Relaxed structures: NbSeTe

One point defect at a time was put into NbSeTe: Se vacancy (site 3 of 4); Se interstitial; Nb interstitial. The perfect cell has 36 atoms. Its lattice was held, and the atoms relaxed.

NbSeTe (P3m1), relaxed in PBE+D3(BJ) (GPAW):
{"group": "P3m1", "cell": {"a": 3.512, "c": 25.475}, "sites": [["Nb", "1a", 0, 0, 0.0005], ["Nb", "1a", 0, 0, 0.2497], ["Nb", "1a", 0, 0, 0.7549], ["Nb", "1b", "1/3", "2/3", 0.5033], ["Se", "1a", 0, 0, 0.5664], ["Se", "1b", "1/3", "2/3", 0.0645], ["Se", "1b", "1/3", "2/3", 0.9361], ["Se", "1c", "2/3", "1/3", 0.313], ["Te", "1a", 0, 0, 0.4281], ["Te", "1c", "2/3", "1/3", 0.1751], ["Te", "1c", "2/3", "1/3", 0.68], ["Te", "1c", "2/3", "1/3", 0.8283]]}

A neutral Se vacancy (site 3 of 4) in NbSeTe (P3m1), 36-atom cell, relaxed in PBE+D3(BJ) (GPAW):
{"group": "P31m", "cell": {"a": 6.084, "c": 25.475}, "sites": [["Nb", "1a", 0, 0, 0.5033], ["Nb", "2b", "1/3", "2/3", 0.5034], ["Nb", "3c", 0, 0.3357, 0.2516], ["Nb", "3c", 0, 0.3548, 0.7532], ["Nb", "3c", 0, 0.382, 0.0034], ["Se", "1a", 0, 0, 0.0406], ["Se", "2b", "1/3", "2/3", 0.0711], ["Se", "2b", "1/3", "2/3", 0.9355], ["Se", "3c", 0, 0.3333, 0.5663], ["Se", "3c", 0, 0.667, 0.3146], ["Te", "3c", 0, 0.3332, 0.4282], ["Te", "3c", 0, 0.6705, 0.1768], ["Te", "3c", 0, 0.6718, 0.6783], ["Te", "3c", 0, 0.6755, 0.8277]]}

A neutral Se interstitial in NbSeTe (P3m1), 36-atom cell, relaxed in PBE+D3(BJ) (GPAW):
37
Lattice="5.2686 3.0418 0 0 -6.0837 0 0 0 -25.4746" pbc="T T T"
Nb 1.681 -2.998 -25.436
Nb 5.192 -2.998 -25.436
Nb 3.436 0.045 -25.436
Se 3.439 -4.014 -23.81
Se 1.683 -0.972 -23.813
Se 5.195 -0.971 -23.813
Te 1.722 -5.055 -21.196
Te 3.483 -2.006 -21.196
Te 5.246 1.027 -21.195
Nb 1.75 -3.038 -19.339
Nb 5.226 -3.037 -19.341
Nb 3.486 0.035 -19.341
Te 1.727 -5.063 -17.453
Te 3.492 -2.006 -17.453
Te 5.251 1.024 -17.455
Se 1.836 -3.088 -14.728
Se 3.541 0.035 -14.685
Se 5.252 3 -14.685
Nb 0.044 -4.066 -13.135
Nb 1.787 -1.046 -13.135
Nb 3.521 2.023 -12.966
Se 1.566 -2.932 -11.455
Te 3.561 -0.332 -11.149
Te 0.312 0.124 -11.149
Te 3.371 -3.974 -9.777
Se 5.165 1.074 -7.763
Se 1.621 -5.014 -7.733
Se 3.397 -1.939 -7.733
Nb 1.649 -2.98 -6.114
Nb 5.14 -2.987 -6.117
Nb 3.401 0.084 -6.117
Te 1.639 -5.006 -4.251
Te 3.399 -1.958 -4.251
Te 5.158 1.078 -4.248
Se 3.433 -4.01 -1.586
Se 1.677 -0.969 -1.585
Se 5.19 -0.968 -1.585

A neutral Nb interstitial in NbSeTe (P3m1), 36-atom cell, relaxed in PBE+D3(BJ) (GPAW):
{"group": "P31m", "cell": {"a": 6.084, "c": 25.475}, "sites": [["Nb", "1a", 0, 0, 0.3565], ["Nb", "1a", 0, 0, 0.5019], ["Nb", "2b", "1/3", "2/3", 0.5041], ["Nb", "3c", 0, 0.3177, 0.2512], ["Nb", "3c", 0, 0.3333, 0.0003], ["Nb", "3c", 0, 0.3339, 0.7549], ["Se", "1a", 0, 0, 0.0649], ["Se", "1a", 0, 0, 0.9363], ["Se", "2b", "1/3", "2/3", 0.0644], ["Se", "2b", "1/3", "2/3", 0.9362], ["Se", "3c", 0, 0.3301, 0.5664], ["Se", "3c", 0, 0.6375, 0.3135], ["Te", "3c", 0, 0.3441, 0.4293], ["Te", "3c", 0, 0.6625, 0.1762], ["Te", "3c", 0, 0.6668, 0.6802], ["Te", "3c", 0, 0.6668, 0.8284]]}
